Computed properties of GeHg2SnO5 (P3m1)

This crystal was modelled from PbHg2SnO5 (P3m1; itself made from Ge2Sb2Te5 by substitution) by replacing Pb by Ge.

r2SCAN+D3(BJ): meta-GGA DFT (VASP), gave the structure
PBE+D3(BJ): plane-wave DFT (VASP), relaxed for itself

Computing times, on virtual CPUs of a shared server
Method | k-points | One run
r2SCAN+D3(BJ) (VASP) | 11×11×2 | not given
r2SCAN+D3(BJ) (GPAW) | 11×11×2 | 2 min on 8 CPUs
PBE+D3(BJ) (VASP) | 11×11×2 | not given
LAK (VASP) | 11×11×2 | not given
One run is the wall time to compute the 9-atom cell from scratch, at fixed geometry with those k-points, plus any analysis of its bands, orbitals and charges, which differs between methods.

A machine-learned potential finds that this structure, once disturbed, distorts and gains at least 71 meV per atom. The density of states is a broadened average over interpolated bands, and can be 20% or more from the value at the Fermi level itself.

Trigonal, P3m1 (No. 156), with a = 3.055 Å, c = 16.169 Å
O 1a (0, 0, 0.0096), 1c (2/3, 1/3, 0.7031), 1b (1/3, 2/3, 0.3015), 1b (1/3, 2/3, 0.5720), 1c (2/3, 1/3, 0.4125)
Sn 1a (0, 0, 0.6372)
Hg 1b (1/3, 2/3, 0.9010), 1c (2/3, 1/3, 0.1056)
Ge 1a (0, 0, 0.3576)

Property | r2SCAN+D3(BJ) | PBE+D3(BJ)
Formation energy (eV/atom) | −1.009 | −0.910
Volume per atom (Å³) | 14.52 | 14.83
Density of states at E_F (states/eV per atom) | 0.16 | 0.17

It has no band gap in r2SCAN+D3(BJ), and the states at the Fermi level are mainly O p and Hg s.